Ga2AlInO6 (Pm)

Ga2AlInO6 was modelled from GaAlO3 (Cm; itself made from Ga2O3 by substitution) by making a 2 + 2 superlattice of Al and In (100) planes (on the ordered crystal's own axes).

How was it computed?
Structure relaxed by PBEsol in the program VASP. Also run on that structure: the hybrid HSE06@PBE (GPAW). Relaxed separately: the machine-learned potential SevenNet-l3i5.

Computing times, on virtual CPUs of a shared server
Method | k-points | One run
PBEsol (VASP) | 7×4×2 | not given
LAK (VASP) | 7×4×2 | not given
HSE06@PBE (GPAW) | 4×2×1 | 2.3 min on 4 CPUs
SevenNet-l3i5 | n/a | 1.3 s on 1 CPU
One run is the wall time to compute the 20-atom cell from scratch, at fixed geometry with those k-points, plus any analysis of its bands, orbitals and charges, which differs between methods.

Where are the atoms?
The crystal is monoclinic (Pm). Its primitive cell in fractional coordinates:
a, b, c = 3.092, 5.929, 12.471 Å; α, β, γ = 75.56°, 90°, 90°
O 0.5 0.2594 0.9968
O 0 0.7797 0.4999
O 0 0.2502 0.4941
O 0.5 0.7433 0.0122
O 0.5 0.9043 0.6858
O 0 0.3836 0.1603
O 0 0.6029 0.8471
O 0.5 0.1223 0.308
O 0 0.0617 0.855
O 0.5 0.5375 0.3125
O 0.5 0.4077 0.6685
O 0 0.9602 0.1602
In 0 0.6447 0.6711
In 0.5 0.7824 0.3971
Al 0.5 0.1655 0.1499
Al 0 0.2971 0.9221
Ga 0.5 0.8614 0.8533
Ga 0 0.3295 0.3276
Ga 0.5 0.1976 0.5835
Ga 0 0.7089 0.0951

What does the calculation predict?
Property | PBEsol | HSE06@PBE | SevenNet-l3i5
Band gap (eV) | 1.89 | 3.61 | n/a
Formation energy (eV/atom) | −2.104 | n/a | −1.997
Volume per atom (Å³) | 11.07 | n/a | 11.48
Bulk modulus (GPa) | n/a | n/a | 142

In PBEsol the gap is nearly direct in this ordered cell; the valence edge is mainly O p; the conduction edge is mainly O s, Ga s and In s.

What is known of its stability?
At 0 K, SevenNet-l3i5 finds no imaginary vibration in a supercell of 40 atoms.